Relaxed structures: HfAuCu4

In HfAuCu4, every Cu atom was replaced by Zn or Ag. Each began in the structure of HfAuCu4, and the atoms and the lattice relaxed within its symmetry.

HfAuCu4 (F-43m), relaxed in PBEsol (Quantum ESPRESSO):
{"group": "F-43m", "cell": {"a": 6.846}, "sites": [["Au", "4c", 0.25, 0.25, 0.25], ["Cu", "16e", 0.1248, 0.1248, 0.6248], ["Hf", "4a", 0, 0, 0]]}

HfAuCu4 (F-43m), relaxed in SG4 (VASP):
{"group": "F-43m", "cell": {"a": 6.858}, "sites": [["Au", "4c", 0.25, 0.25, 0.25], ["Cu", "16e", 0.1248, 0.1248, 0.6248], ["Hf", "4a", 0, 0, 0]]}

HfAuZn4 (F-43m), unstable to distortion according to a learned potential, relaxed in PBEsol (Quantum ESPRESSO):
{"group": "F-43m", "cell": {"a": 7.162}, "sites": [["Au", "4c", 0.25, 0.25, 0.25], ["Hf", "4a", 0, 0, 0], ["Zn", "16e", 0.1259, 0.1259, 0.6259]]}

HfAuZn4 (F-43m), unstable to distortion according to a learned potential, relaxed in SG4 (VASP):
{"group": "F-43m", "cell": {"a": 7.178}, "sites": [["Au", "4c", 0.25, 0.25, 0.25], ["Hf", "4a", 0, 0, 0], ["Zn", "16e", 0.1259, 0.1259, 0.6259]]}

HfAuAg4 (F-43m), unstable to distortion according to a learned potential, relaxed in PBEsol (Quantum ESPRESSO):
{"group": "F-43m", "cell": {"a": 7.497}, "sites": [["Ag", "16e", 0.125, 0.125, 0.625], ["Au", "4c", 0.25, 0.25, 0.25], ["Hf", "4a", 0, 0, 0]]}

HfAuAg4 (F-43m), unstable to distortion according to a learned potential, relaxed in SG4 (VASP):
{"group": "F-43m", "cell": {"a": 7.489}, "sites": [["Ag", "16e", 0.125, 0.125, 0.625], ["Au", "4c", 0.25, 0.25, 0.25], ["Hf", "4a", 0, 0, 0]]}

HfAuAg4 (F-43m), held on the lattice of HfAuCu4, relaxed in r2SCAN (VASP):
{"group": "F-43m", "cell": {"a": 6.885}, "sites": [["Ag", "16e", 0.1249, 0.1249, 0.6249], ["Au", "4c", 0.25, 0.25, 0.25], ["Hf", "4a", 0, 0, 0]]}

HfAuAg4 (F-43m), held on the lattice of HfAuCu4, relaxed in PBEsol (Quantum ESPRESSO):
{"group": "F-43m", "cell": {"a": 6.846}, "sites": [["Ag", "16e", 0.1249, 0.1249, 0.6249], ["Au", "4c", 0.25, 0.25, 0.25], ["Hf", "4a", 0, 0, 0]]}

HfAuAg4 (F-43m), held on the lattice of HfAuCu4, relaxed in SG4 (VASP):
{"group": "F-43m", "cell": {"a": 6.858}, "sites": [["Ag", "16e", 0.1249, 0.1249, 0.6249], ["Au", "4c", 0.25, 0.25, 0.25], ["Hf", "4a", 0, 0, 0]]}
